Crystal record: Sn4Zn4Te5Se3 (Cmm2)

Sn4Zn4Te5Se3 was built from SnZnSe2 (Pmn21; itself made from InS by substitution) by replacing 62.5% of the Se by Te in an ordered pattern.

The geometry is from rev-vdW-DF2 (VASP, 450 eV cutoff) under symmetry constraints.

Computing times, on virtual CPUs of a shared AMD EPYC server
Method | k-points | One run
rev-vdW-DF2 (VASP) | 5×5×3 | 2.9 min on 16 CPUs
r2SCAN+rVV10 (VASP) | 5×5×3 | 10 min on 16 CPUs
One run is the wall time to compute the 16-atom cell from scratch, at fixed geometry with those k-points, plus any analysis of its bands, orbitals and charges, which differs between methods.

Optical values are for the mean permittivity over polarisations, from direct transitions, broadened by 0.1 eV or more, and lack excitons, local fields and phonons. They have a k-mesh of their own (8×8×4), which can leave them a few per cent off. In tests on known crystals, the index and extinction at 193 nm were typically 0.1 off, and at times 0.6. The density of states is a broadened average over interpolated bands, and can be 20% or more from the value at the Fermi level itself. A review of the runs doubts the reflectance at 589 nm and refractive index at 589 nm, as the k-mesh, or the interpolation on it, may be too coarse.

data_Sn4Zn4Te5Se3
_symmetry_space_group_name_H-M 'Cmm2'
_symmetry_Int_Tables_number 35
_cell_length_a 8.676
_cell_length_b 8.783
_cell_length_c 12.442
_cell_angle_alpha 90
_cell_angle_beta 90
_cell_angle_gamma 90
loop_
_atom_site_label
_atom_site_fract_x
_atom_site_fract_y
_atom_site_fract_z
Zn1 0.2455 0 0.5002
Zn2 0 0.2463 0.4964
Se1 0.2582 0 0.8905
Te1 0.25 0.25 0.6307
Te2 0 0.2458 0.116
Te3 0 0.5 0.3678
Se2 0 0 0.3841
Sn1 0.2526 0 0.1108
Sn2 0 0.2624 0.8795

Its rev-vdW-DF2 energy of mixing from SnZnSe2 and SnZnTe2 in the Pmn21 structure is +12 meV/atom.

Formation energy (eV/atom): rev-vdW-DF2 gives −0.314
Volume per atom (Å³): rev-vdW-DF2 gives 29.63
Reflectance at 589 nm (%): rev-vdW-DF2 gives 50.2
Refractive index at 589 nm: rev-vdW-DF2 gives 3.38
Extinction coefficient at 193 nm: rev-vdW-DF2 gives 2.07
Density of states within 0.4 eV of E_F (states/eV per atom): rev-vdW-DF2 gives 0.13

It has no band gap in rev-vdW-DF2. With 7×7×4 k-points in place of 5×5×3, rev-vdW-DF2 gives a reflectance at 589 nm of 44.2% and a refractive index at 589 nm of 3.02.